Crystal record: Hf2ZrWSi4 (Pmm2)

This crystal was built from Hf2ZrTiSi4 (Pmm2; itself made from TiSi by substitution) by replacing Ti by W.

The geometry is from PBEsol (our DFT code, 420 eV cutoff) under symmetry constraints. Values from the machine-learned potential PET-MAD-S 1.6 follow a separate relaxation.

Computing times, on virtual CPUs of a shared Intel Xeon (Granite Rapids) server
Method | k-points | One run
PBEsol (our DFT code) | 10×5×8 | 3.2 min on 1 CPU
LAK (VASP) | 10×5×8 | not given
PET-MAD-S 1.6 | n/a | under 1 s on 1 CPU
One run is the wall time to compute the 8-atom cell from scratch, at fixed geometry with those k-points, plus any analysis of its bands, orbitals and charges, which differs between methods.

A machine-learned potential finds that this structure, once disturbed, distorts and gains at least 261 meV per atom. The density of states is a broadened average over interpolated bands, and can be 20% or more from the value at the Fermi level itself.

Method | Formation energy (eV/atom) | Volume per atom (Å³) | Density of states at E_F (states/eV per atom)
PBEsol | −0.396 | 16.68 | 0.50
PET-MAD-S 1.6 | −0.350 | 17.06 | n/a

It has no band gap in PBEsol.

At 0 K, PET-MAD-S 1.6 finds it unstable, with imaginary vibration at the zone centre (down to 37i cm⁻¹).

data_Hf2ZrWSi4
_symmetry_space_group_name_H-M 'Pmm2'
_symmetry_Int_Tables_number 25
_cell_length_a 3.674
_cell_length_b 7.478
_cell_length_c 4.856
_cell_angle_alpha 90
_cell_angle_beta 90
_cell_angle_gamma 90
loop_
_atom_site_label
_atom_site_fract_x
_atom_site_fract_y
_atom_site_fract_z
Si1 0 0.2507 0.6195
Si2 0.5 0.2404 0.0046
W1 0 0 0.9914
Zr1 0.5 0 0.4752
Hf1 0 0.5 0.0997
Hf2 0.5 0.5 0.5914